Orthorhombic Pt2PdSi from first principles

Pt2PdSi was modelled from Pt2GeSi (Pmc21; itself made from PtSi by substitution) by replacing Ge by Pd.

Method
The geometry is from PBEsol (VASP, 500 eV cutoff) under symmetry constraints.

Computing times, on virtual CPUs of a shared server
Method | k-points | One run
PBEsol (VASP) | 10×6×6 | 3.8 min on 1 CPU
One run is the wall time to compute the 8-atom cell from scratch, at fixed geometry with those k-points, plus any analysis of its bands, orbitals and charges, which differs between methods.

The cell's proportions changed by 67% as it relaxed. A machine-learned potential finds that this structure, once disturbed, distorts and gains at least 6 meV per atom. The density of states is a broadened average over interpolated bands, and can be 20% or more from the value at the Fermi level itself.

Structure
data_Pt2PdSi
_symmetry_space_group_name_H-M 'Pmc21'
_symmetry_Int_Tables_number 26
_cell_length_a 2.804
_cell_length_b 7.755
_cell_length_c 5.493
_cell_angle_alpha 90
_cell_angle_beta 90
_cell_angle_gamma 90
loop_
_atom_site_label
_atom_site_fract_x
_atom_site_fract_y
_atom_site_fract_z
Si1 0.5 0.1712 0.8365
Pd1 0 0.3106 0.1243
Pt1 0.5 0.6075 0.0576
Pt2 0 0.0662 0.4816

Properties
Property | PBEsol
Formation energy (eV/atom) | −0.412
Volume per atom (Å³) | 14.93
Density of states at E_F (states/eV per atom) | 0.44

It has no band gap in PBEsol, and the states at the Fermi level are mainly Pt d and Pd d. Local-orbital PBE in the program SIESTA has no result, as it relaxes the crystal to another structure. The machine-learned potential PET-MAD-S 1.6 has no result, as it relaxes the crystal to another structure.